Relaxed structures: WSiC2

In WSiC2, one Si atom in 8 was replaced by Al or Ga. All runs used one cell of 32 atoms, in which the atoms and the lattice relaxed.

Al substituting for Si in WSiC2 (P63mc), 1 in 8, relaxed in r2SCAN (VASP):
{"group": "P3m1", "cell": {"a": 6.247, "c": 11.154}, "sites": [["Al", "1a", 0, 0, 0.0624], ["C", "1a", 0, 0, 0.2567], ["C", "1b", "1/3", "2/3", 0.7453], ["C", "1c", "2/3", "1/3", 0.007], ["C", "1c", "2/3", "1/3", 0.5078], ["C", "3d", 0.1668, 0.3336, 0.5124], ["C", "3d", 0.1728, 0.3456, 0.0048], ["C", "3d", 0.3441, 0.1721, 0.7328], ["C", "3d", 0.5037, 0.0075, 0.2303], ["Si", "1b", "1/3", "2/3", 0.5655], ["Si", "3d", 0.0005, 0.5003, 0.0558], ["Si", "3d", 0.336, 0.168, 0.559], ["W", "1c", "2/3", "1/3", 0.3177], ["W", "1c", "2/3", "1/3", 0.8193], ["W", "3d", 0.1581, 0.3162, 0.8202], ["W", "3d", 0.176, 0.3519, 0.3215]]}

Al substituting for Si in WSiC2 (P63mc), 1 in 8, relaxed in PBEsol (Quantum ESPRESSO):
{"group": "P3m1", "cell": {"a": 6.216, "c": 11.151}, "sites": [["Al", "1a", 0, 0, 0.064], ["C", "1a", 0, 0, 0.2571], ["C", "1b", "1/3", "2/3", 0.7452], ["C", "1c", "2/3", "1/3", 0.0065], ["C", "1c", "2/3", "1/3", 0.5069], ["C", "3d", 0.1669, 0.3338, 0.5115], ["C", "3d", 0.1727, 0.3454, 0.0037], ["C", "3d", 0.3442, 0.1721, 0.7324], ["C", "3d", 0.5037, 0.0073, 0.2301], ["Si", "1b", "1/3", "2/3", 0.5658], ["Si", "3d", 0.0001, 0.5, 0.0562], ["Si", "3d", 0.3362, 0.1681, 0.559], ["W", "1c", "2/3", "1/3", 0.3186], ["W", "1c", "2/3", "1/3", 0.8203], ["W", "3d", 0.1583, 0.3166, 0.8206], ["W", "3d", 0.1761, 0.3522, 0.3225]]}

Ga substituting for Si in WSiC2 (P63mc), 1 in 8, relaxed in r2SCAN (VASP):
{"group": "P3m1", "cell": {"a": 6.25, "c": 11.182}, "sites": [["C", "1a", 0, 0, 0.2619], ["C", "1b", "1/3", "2/3", 0.7438], ["C", "1c", "2/3", "1/3", 0.0068], ["C", "1c", "2/3", "1/3", 0.5079], ["C", "3d", 0.1668, 0.3337, 0.5126], ["C", "3d", 0.1747, 0.3493, 0.0037], ["C", "3d", 0.3443, 0.1722, 0.7327], ["C", "3d", 0.5036, 0.0073, 0.2304], ["Ga", "1a", 0, 0, 0.0588], ["Si", "1b", "1/3", "2/3", 0.5656], ["Si", "3d", 0.3361, 0.1681, 0.5591], ["Si", "3d", 0.5001, 0.0003, 0.0566], ["W", "1c", "2/3", "1/3", 0.3175], ["W", "1c", "2/3", "1/3", 0.8191], ["W", "3d", 0.1587, 0.3174, 0.8193], ["W", "3d", 0.1764, 0.3527, 0.3224]]}

Ga substituting for Si in WSiC2 (P63mc), 1 in 8, relaxed in PBEsol (Quantum ESPRESSO):
{"group": "P3m1", "cell": {"a": 6.215, "c": 11.176}, "sites": [["C", "1a", 0, 0, 0.2603], ["C", "1b", "1/3", "2/3", 0.7435], ["C", "1c", "2/3", "1/3", 0.0063], ["C", "1c", "2/3", "1/3", 0.507], ["C", "3d", 0.1669, 0.3337, 0.5117], ["C", "3d", 0.1741, 0.3482, 0.0029], ["C", "3d", 0.3441, 0.172, 0.7324], ["C", "3d", 0.5036, 0.0072, 0.2303], ["Ga", "1a", 0, 0, 0.0614], ["Si", "1b", "1/3", "2/3", 0.5656], ["Si", "3d", 0.3362, 0.1681, 0.5591], ["Si", "3d", 0.5003, 0.0006, 0.0569], ["W", "1c", "2/3", "1/3", 0.3186], ["W", "1c", "2/3", "1/3", 0.8202], ["W", "3d", 0.1591, 0.3183, 0.82], ["W", "3d", 0.1763, 0.3526, 0.3232]]}
